Relaxed structures: Ti2MoPtSi4

In Ti2MoPtSi4 at 4 GPa, every Mo atom was replaced by V or W. Each began in the structure of Ti2MoPtSi4, and the atoms and the lattice relaxed at 4 GPa within its symmetry.

Ti2MoPtSi4 (Pm), at 4 GPa, relaxed in r2SCAN:
{"group": "Pm", "cell": {"a": 4.799, "b": 3.604, "c": 6.805, "beta": 98.65}, "sites": [["Mo", "1a", 0.8195, 0, 0.2155], ["Pt", "1b", 0.2035, 0.5, 0.7752], ["Si", "1a", 0.1812, 0, 0.5312], ["Si", "1a", 0.2497, 0, 0.0267], ["Si", "1b", 0.6636, 0.5, 0.9701], ["Si", "1b", 0.8436, 0.5, 0.4747], ["Ti", "1a", 0.694, 0, 0.701], ["Ti", "1b", 0.345, 0.5, 0.3056]]}

Ti2VPtSi4 (Pm), at 4 GPa, relaxed in PBEsol:
{"group": "Pm", "cell": {"a": 4.662, "b": 3.623, "c": 6.681, "beta": 98.74}, "sites": [["Pt", "1b", 0.207, 0.5, 0.7805], ["Si", "1a", 0.1765, 0, 0.5272], ["Si", "1a", 0.2466, 0, 0.0266], ["Si", "1b", 0.7087, 0.5, 0.9779], ["Si", "1b", 0.8344, 0.5, 0.4688], ["Ti", "1a", 0.69, 0, 0.7046], ["Ti", "1b", 0.3285, 0.5, 0.2942], ["V", "1a", 0.8084, 0, 0.2202]]}

Ti2WPtSi4 (Pm), at 4 GPa, relaxed in PBEsol:
{"group": "Pm", "cell": {"a": 4.724, "b": 3.62, "c": 6.768, "beta": 98.78}, "sites": [["Pt", "1b", 0.2023, 0.5, 0.7802], ["Si", "1a", 0.1813, 0, 0.5324], ["Si", "1a", 0.2495, 0, 0.0282], ["Si", "1b", 0.6885, 0.5, 0.9644], ["Si", "1b", 0.8377, 0.5, 0.4758], ["Ti", "1a", 0.6923, 0, 0.7008], ["Ti", "1b", 0.3367, 0.5, 0.3023], ["W", "1a", 0.8117, 0, 0.2159]]}

Ti2WPtSi4 (Pm), at 4 GPa, relaxed in r2SCAN:
{"group": "Pm", "cell": {"a": 4.789, "b": 3.609, "c": 6.815, "beta": 99.04}, "sites": [["Pt", "1b", 0.2036, 0.5, 0.777], ["Si", "1a", 0.1827, 0, 0.5322], ["Si", "1a", 0.2453, 0, 0.0272], ["Si", "1b", 0.6689, 0.5, 0.9674], ["Si", "1b", 0.843, 0.5, 0.4754], ["Ti", "1a", 0.6953, 0, 0.7003], ["Ti", "1b", 0.3438, 0.5, 0.3049], ["W", "1a", 0.8174, 0, 0.2155]]}
